Relaxed structures: SrPt2ZnGe

The outermost plane of Pt on both faces of a (100) film of SrPt2ZnGe was replaced by Ni, Pd or Ir. The film has 20 atoms in its cell. They relaxed, at the in-plane lattice that an earlier step gave it.

A (100) film of SrPt2ZnGe, about 9 Å thick (on the ordered crystal's own axes), relaxed in PBEsol:
20
Lattice="4.3372 0 0 0 10.4099 0 0 0 19.5058" pbc="T T F"
Zn 0 2.414 6.412
Ge 0 7.935 6.571
Pt 2.169 9.054 6.552
Pt 2.169 1.248 6.707
Sr 2.169 5.266 6.656
Pt 0 3.869 8.521
Ge 2.169 2.633 8.699
Pt 0 6.556 8.667
Zn 2.169 7.875 8.75
Sr 0 10.405 8.727
Pt 2.169 1.351 10.839
Zn 0 2.67 10.756
Sr 2.169 5.2 10.779
Ge 0 7.838 10.806
Pt 2.169 9.074 10.985
Sr 0 0.062 12.85
Pt 0 6.453 12.798
Ge 2.169 2.73 12.934
Pt 0 3.849 12.953
Zn 2.169 7.619 13.094

A (100) film of SrPt2ZnGe, about 9 Å thick (on the ordered crystal's own axes), with Ni for the outermost Pt, relaxed in PBEsol:
20
Lattice="4.3372 0 0 0 10.4099 0 0 0 19.6815" pbc="T T F"
Zn 0 2.041 6.679
Sr 2.169 5.429 6.781
Ge 0 8.205 6.75
Ni 2.169 9.115 6.793
Ni 2.169 1.027 6.951
Pt 0 3.869 8.499
Ge 2.169 2.556 8.655
Pt 0 6.636 8.738
Zn 2.169 7.981 8.863
Sr 0 10.396 9.034
Sr 2.169 5.191 10.647
Zn 0 2.776 10.818
Pt 2.169 1.431 10.944
Ge 0 7.761 11.027
Pt 2.169 9.074 11.183
Ni 0 6.232 12.73
Sr 0 0.224 12.9
Ge 2.169 3 12.931
Ni 0 3.91 12.888
Zn 2.169 7.246 13.003

A (100) film of SrPt2ZnGe, about 9 Å thick (on the ordered crystal's own axes), with Pd for the outermost Pt, relaxed in PBEsol:
20
Lattice="4.3372 0 0 0 10.4099 0 0 0 19.6815" pbc="T T F"
Zn 0 2.454 6.531
Pd 2.169 9.036 6.554
Ge 0 7.923 6.682
Pd 2.169 1.293 6.76
Sr 2.169 5.243 6.768
Pt 0 3.854 8.666
Sr 0 0.006 8.824
Ge 2.169 2.603 8.803
Pt 0 6.542 8.75
Zn 2.169 7.891 8.762
Pt 2.169 1.337 10.931
Zn 0 2.686 10.92
Sr 2.169 5.211 10.858
Ge 0 7.808 10.879
Pt 2.169 9.058 11.015
Sr 0 0.038 12.913
Pd 0 6.498 12.921
Ge 2.169 2.718 12.999
Pd 0 3.832 13.127
Zn 2.169 7.659 13.151

A (100) film of SrPt2ZnGe, about 9 Å thick (on the ordered crystal's own axes), with Ir for the outermost Pt, relaxed in PBEsol:
20
Lattice="4.3372 0 0 0 10.4099 0 0 0 19.6815" pbc="T T F"
Zn 0 2.262 6.444
Ge 0 8.059 6.595
Sr 2.169 5.266 6.732
Ir 2.169 9.194 6.666
Ir 2.169 1.19 6.852
Pt 0 3.822 8.554
Pt 0 6.57 8.658
Ge 2.169 2.543 8.812
Zn 2.169 7.943 8.808
Sr 0 10.405 8.898
Sr 2.169 5.2 10.783
Zn 0 2.738 10.873
Ge 0 7.748 10.87
Pt 2.169 1.365 11.023
Pt 2.169 9.027 11.127
Ir 0 6.395 12.83
Sr 0 0.061 12.95
Ir 0 3.989 13.015
Ge 2.169 2.854 13.087
Zn 2.169 7.467 13.237
